Relaxed structures: SnP2O7

In SnP2O7, one O atom in 28 (site 5 of 7) was replaced by N, F or As. All runs used one cell of 40 atoms, in which the atoms and the lattice relaxed.

SnP2O7 (P-1), relaxed in PBE:
{"group": "P-1", "cell": {"a": 5.161, "b": 6.879, "c": 8.572, "alpha": 68.45, "beta": 89.23, "gamma": 89.15}, "sites": [["O", "2i", 0.0349, 0.9456, 0.7927], ["O", "2i", 0.0919, 0.6335, 0.2406], ["O", "2i", 0.174, 0.2829, 0.4823], ["O", "2i", 0.281, 0.3368, 0.18], ["O", "2i", 0.3216, 0.1599, 0.9799], ["O", "2i", 0.4374, 0.9585, 0.2847], ["O", "2i", 0.4472, 0.4896, 0.6718], ["P", "2i", 0.2495, 0.1141, 0.1623], ["P", "2i", 0.2727, 0.4452, 0.3167], ["Sn", "2i", 0.2438, 0.2155, 0.7334]]}

SnP2O7 (P-1), relaxed in r2SCAN:
{"group": "P-1", "cell": {"a": 5.109, "b": 6.769, "c": 8.43, "alpha": 68.54, "beta": 88.93, "gamma": 88.88}, "sites": [["O", "2i", 0.0358, 0.9406, 0.7876], ["O", "2i", 0.0956, 0.6406, 0.2402], ["O", "2i", 0.1755, 0.2853, 0.4789], ["O", "2i", 0.2852, 0.3435, 0.1744], ["O", "2i", 0.3138, 0.1531, 0.9796], ["O", "2i", 0.4369, 0.9617, 0.2861], ["O", "2i", 0.444, 0.4857, 0.6729], ["P", "2i", 0.2482, 0.1167, 0.1628], ["P", "2i", 0.2764, 0.4501, 0.3137], ["Sn", "2i", 0.2422, 0.2111, 0.7314]]}

N substituting for O (site 5 of 7) in SnP2O7 (P-1), 1 in 28, spin-polarized, relaxed in PBE:
40
Lattice="-5.0213 6.9586 0.0922 -5.2625 -6.8936 -0.0182 0.0187 -3.7892 7.9313" pbc="T T T"
O -1.787 -1.014 0.132
O -6.861 -1.054 0.204
P -3.948 -5.615 1.282
P -3.803 1.306 1.361
O -3.8 -4.032 1.465
O -5.42 -5.922 1.59
O -5.289 1.021 1.634
O -3.638 2.88 1.566
O -4.704 -1.784 1.933
O -4.586 5.124 1.924
Sn -1.249 -0.692 2.107
Sn -6.397 -0.635 2.158
O -2.89 0.541 2.331
O -8.01 0.636 2.345
P -3.786 -2.845 2.54
P -8.934 -2.791 2.584
O -2.322 -2.383 2.589
O -7.484 -2.308 2.682
O -4.287 -3.42 3.869
O -4.207 3.558 3.931
O -6.059 -7.249 4.072
O -5.976 -0.299 4.155
O -2.793 -1.411 5.259
O -7.935 -1.346 5.407
P -1.353 -0.916 5.411
P -6.473 -0.885 5.486
O -2.252 -4.416 5.606
O -7.417 -4.301 5.716
Sn -3.849 -3.11 5.865
Sn -9.023 -3.026 5.908
O -5.693 -8.842 6.047
O -5.557 -1.945 6.091
O -4.992 -4.772 6.345
O -6.682 -6.615 6.457
O -4.854 2.203 6.451
O -6.455 0.296 6.578
P -6.465 -5.04 6.671
P -6.332 1.888 6.714
N -3.197 -2.616 7.782
O -8.543 -2.654 7.856

N substituting for O (site 5 of 7) in SnP2O7 (P-1), 1 in 28, spin-polarized, relaxed in r2SCAN:
40
Lattice="-4.9502 6.8477 0.0961 -5.2038 -6.795 -0.0295 0.0192 -3.7223 7.8176" pbc="T T T"
O -1.75 -0.994 0.142
O -6.751 -1.025 0.204
P -3.904 -5.512 1.247
P -3.754 1.308 1.347
O -3.736 -3.944 1.399
O -3.572 2.867 1.516
O -5.363 -5.799 1.562
O -5.225 1.043 1.634
O -4.625 -1.717 1.902
O -4.499 5.092 1.906
Sn -1.227 -0.652 2.088
Sn -6.308 -0.601 2.136
O -7.91 0.642 2.314
O -2.85 0.557 2.31
P -3.723 -2.787 2.481
P -8.807 -2.735 2.53
O -7.371 -2.261 2.646
O -2.274 -2.332 2.556
O -4.235 -3.378 3.782
O -4.146 3.504 3.863
O -5.992 -7.14 4.022
O -5.897 -0.296 4.112
O -2.777 -1.404 5.174
O -7.849 -1.345 5.32
P -1.352 -0.915 5.347
P -6.402 -0.89 5.418
O -2.221 -4.366 5.521
O -7.321 -4.253 5.621
Sn -3.809 -3.092 5.753
Sn -8.917 -3.01 5.806
O -5.651 -8.75 5.948
O -5.5 -1.957 5.997
O -4.924 -4.737 6.232
O -6.623 -6.541 6.386
O -4.781 2.138 6.359
O -6.385 0.262 6.514
P -6.384 -4.983 6.572
P -6.244 1.837 6.632
O -8.445 -2.634 7.728
N -3.189 -2.591 7.659

F substituting for O (site 5 of 7) in SnP2O7 (P-1), 1 in 28, spin-polarized, relaxed in PBE:
40
Lattice="-5.0614 6.9498 0.0542 -5.3505 -6.9182 -0.0146 0.0336 -3.8184 8.0402" pbc="T T T"
O -1.683 -0.965 0.117
F -3.478 1.094 0.148
O -6.92 -1.085 0.207
P -4.025 -5.611 1.274
O -3.891 -4.004 1.291
P -3.841 1.332 1.647
O -5.481 -5.923 1.666
O -3.577 2.875 1.659
O -5.314 1.058 1.832
O -4.753 -1.716 1.886
O -4.579 5.106 1.94
Sn -1.215 -0.713 2.126
Sn -6.5 -0.635 2.177
O -8.074 0.706 2.303
P -3.848 -2.841 2.403
O -2.377 -2.389 2.472
O -2.852 0.557 2.48
P -9.011 -2.782 2.661
O -7.566 -2.298 2.742
O -4.36 -3.513 3.674
O -4.203 3.576 3.984
O -6.098 -7.331 4.107
O -6.144 -0.313 4.19
O -2.785 -1.443 5.228
P -1.365 -0.944 5.442
O -8.078 -1.332 5.519
P -6.584 -0.928 5.541
O -2.171 -4.543 5.653
Sn -3.927 -3.256 5.683
O -7.509 -4.326 5.831
Sn -9.132 -3.059 5.982
O -5.789 -8.873 6.13
O -5.7 -2.048 6.052
O -5.094 -4.939 6.395
O -6.874 -6.679 6.509
O -4.823 2.146 6.476
O -6.425 0.218 6.674
P -6.564 -5.116 6.757
P -6.302 1.824 6.761
O -8.686 -2.807 7.938

F substituting for O (site 5 of 7) in SnP2O7 (P-1), 1 in 28, spin-polarized, relaxed in r2SCAN:
40
Lattice="-4.9667 6.9194 0.0992 -5.2116 -6.8588 -0.1471 0.1108 -3.6915 7.83" pbc="T T T"
O -6.785 -1.136 0.095
O -1.758 -1.035 0.112
F -2.963 1.446 0.13
P -3.859 -5.552 1.164
O -3.731 -3.978 1.285
O -5.085 0.936 1.338
O -5.315 -5.886 1.461
P -3.666 1.385 1.5
O -4.606 -1.741 1.835
O -3.638 2.894 1.784
O -4.45 5.175 1.892
Sn -6.291 -0.623 2.006
Sn -1.191 -0.694 2.066
O -7.841 0.691 2.212
P -3.708 -2.833 2.386
O -2.792 0.573 2.402
P -8.818 -2.657 2.535
O -2.258 -2.374 2.462
O -7.365 -2.249 2.612
O -4.214 -3.479 3.652
O -5.958 -7.247 3.888
O -5.883 -0.198 3.97
O -4.206 3.78 3.999
O -2.704 -1.538 5.1
O -7.831 -1.143 5.277
P -1.366 -0.896 5.342
P -6.341 -0.791 5.312
O -2.071 -4.439 5.451
O -7.325 -4.131 5.569
Sn -3.835 -3.257 5.644
Sn -8.878 -2.828 5.79
O -5.512 -1.941 5.798
O -5.59 -8.61 5.986
O -5.005 -4.996 5.997
O -6.932 -6.531 6.158
P -6.453 -5.036 6.43
O -6.139 0.33 6.442
O -4.678 2.338 6.443
P -6.127 1.915 6.613
O -8.293 -2.569 7.672

As substituting for O (site 5 of 7) in SnP2O7 (P-1), 1 in 28, spin-polarized, relaxed in PBE:
40
Lattice="-5.0792 7.0152 0.18 -5.1806 -6.8457 -0.0092 -0.0167 -3.7467 8.1189" pbc="T T T"
As -2.823 2.284 0.112
O -8.566 1.809 0.249
O -5.438 -6.293 1.304
P -3.974 -5.829 1.385
O -5.332 0.601 1.471
P -3.914 1.134 1.747
O -4.879 -2.377 1.848
Sn -6.46 -1.064 2.041
Sn -1.296 -1.11 1.966
O -4.837 4.519 2.009
O -8.154 0.092 2.134
O -2.987 0.052 2.318
O -3.946 -4.674 2.478
O -2.445 -2.706 2.56
O -7.598 -2.688 2.692
P -3.908 -3.106 2.794
O -4.071 2.247 2.926
P -3.892 3.854 3.026
O -5.829 -7.32 3.828
O -6.023 -0.515 3.989
O -4.398 -3.068 4.233
O -9.493 -2.727 4.45
P -6.456 -7.397 5.231
O -2.672 -1.148 5.188
P -6.339 -0.551 5.49
O -6.672 -5.882 5.714
O -2.206 -4.077 5.818
O -7.84 -0.729 5.791
O -5.901 0.894 6.023
O -7.361 -3.602 6.227
Sn -3.776 -2.724 6.153
O -5.523 -8.063 6.267
O -5.48 -1.51 6.297
Sn -8.974 -2.335 6.388
P -6.452 -4.7 6.779
O -4.966 -4.345 6.759
P -6.268 2.2 6.866
O -4.913 2.9 7
O -1.75 -5.213 8.071
O -6.898 -5.221 8.164

As substituting for O (site 5 of 7) in SnP2O7 (P-1), 1 in 28, spin-polarized, relaxed in r2SCAN:
40
Lattice="-5.0064 6.9274 0.1954 -5.0961 -6.7525 -0.0192 -0.0195 -3.6812 8.0048" pbc="T T T"
As -2.751 2.252 0.141
O -8.428 1.793 0.262
O -5.363 -6.225 1.261
P -3.919 -5.755 1.363
O -5.265 0.598 1.443
P -3.862 1.118 1.733
O -4.803 -2.34 1.819
Sn -1.286 -1.111 1.93
Sn -6.365 -1.053 2.009
O -4.765 4.46 1.995
O -8.034 0.088 2.12
O -2.957 0.027 2.284
O -3.914 -4.621 2.451
O -2.406 -2.682 2.544
O -7.479 -2.637 2.702
P -3.859 -3.071 2.766
O -4.017 2.208 2.906
P -3.844 3.798 3.014
O -5.736 -7.22 3.752
O -5.903 -0.512 3.925
O -4.347 -3.018 4.189
O -9.375 -2.693 4.409
P -6.356 -7.274 5.141
O -2.65 -1.104 5.106
P -6.233 -0.517 5.407
O -6.546 -5.773 5.617
O -2.156 -3.963 5.737
O -7.721 -0.698 5.69
O -5.82 0.923 5.916
O -7.239 -3.513 6.128
Sn -3.712 -2.648 6.077
O -5.444 -7.944 6.169
O -5.389 -1.455 6.228
Sn -8.837 -2.274 6.309
P -6.346 -4.606 6.677
O -4.875 -4.251 6.679
P -6.171 2.196 6.78
O -4.826 2.88 6.934
O -1.731 -5.145 7.945
O -6.805 -5.114 8.043
